Sc4Ni8Pt8Zn3Au (Fmm2)

This crystal was modelled from ScNi4Au (F-43m) by replacing 50% of the Ni by Pt in an ordered pattern, then replacing 75% of the Au by Zn in an ordered pattern.

Method
The geometry is from r2SCAN (our DFT code, 500 eV cutoff) under symmetry constraints. Single-point runs followed with the hybrid HSE06 (our DFT code). Values from PBEsol (our DFT code) follow a separate relaxation.

Computing times, on virtual CPUs of a shared AMD EPYC server
Method | k-points | One run
r2SCAN (our DFT code) | 5×5×5 | 3.7 min on 2 CPUs
r2SCAN (VASP) | 5×5×5 | not given
PBEsol (our DFT code) | 5×5×5 | 2.5 min on 2 CPUs
r2SCAN (our DFT code, second run) | 5×5×5 | 2.5 min on 2 CPUs
HSE06 (our DFT code) | 5×5×5 | 2.7 min on 16 CPUs
One run is the wall time to compute the 24-atom cell from scratch, at fixed geometry with those k-points, plus any analysis of its bands, orbitals and charges, which differs between methods.

The properties listed below are for a state with no moment on Ni. HSE06 tends to make a metal's bands too wide and its moments too large, so a GGA is often nearer to measurement. The density of states is a broadened average over interpolated bands, and can be 20% or more from the value at the Fermi level itself.

Structure
The crystal is orthorhombic, Fmm2 (No. 42), with a = 9.556 Å, b = 10.612 Å, c = 13.907 Å. Its sites are Sc 8c (0, 0.2423, 0.2482), 8d (0.248, 0, 0.0013); Pt 8c (0, 0.3726, 0.4328), 16e (0.259, 0.1254, 0.1873), 8c (0, 0.1247, 0.4377); Ni 16e (0.126, 0.2461, 0.0593), 8d (0.375, 0, 0.3115), 8d (0.128, 0, 0.3110); Zn 8b (1/4, 1/4, 0.3828), 4a (0, 0, 0.6343); Au 4a (0, 0, 0.1286).

Properties
Formation energy (eV/atom): r2SCAN gives −0.630, PBEsol gives −0.599
Volume per atom (Å³): r2SCAN gives 14.69, PBEsol gives 14.47
Density of states within 0.4 eV of E_F (states/eV per atom): r2SCAN gives 0.61, HSE06 gives 0.40, PBEsol gives 0.68

It has no band gap in r2SCAN, and the states at the Fermi level are mainly Ni d and Pt d. It has none in HSE06 either.

Stability
At 0 K, the machine-learned potential PET-OMat-S finds a vibration that is very soft or unstable. Its r2SCAN energy of mixing from ScNi2Pt2Au and ScNi2Pt2Zn in the Imm2 structure is −9 meV/atom.